Relaxed structures: Ni2GeSi

Films of Ni2GeSi with (010) faces were cut to different thicknesses. Each has the bulk's composition, and bare surfaces. Indices refer to the conventional cell of the ordered crystal (P21/m). The in-plane lattice was held at the bulk's, and all atoms relaxed.

The (010) surface of Ni2GeSi (P21/m), 3.4 Å film, relaxed in PBE (GPAW):
8
Lattice="5.7629 0.001 0 -0.0044 5.2936 0 0 0 14.7011" pbc="T T F"
Ge -0.001 1.324 5.8
Si 2.878 3.971 6.679
Ni 4.53 2.648 7.349
Ni 1.226 5.293 7.349
Ni 4.532 0.002 7.352
Ni 1.229 2.646 7.352
Si 2.88 1.323 8.022
Ge -0.003 3.97 8.902
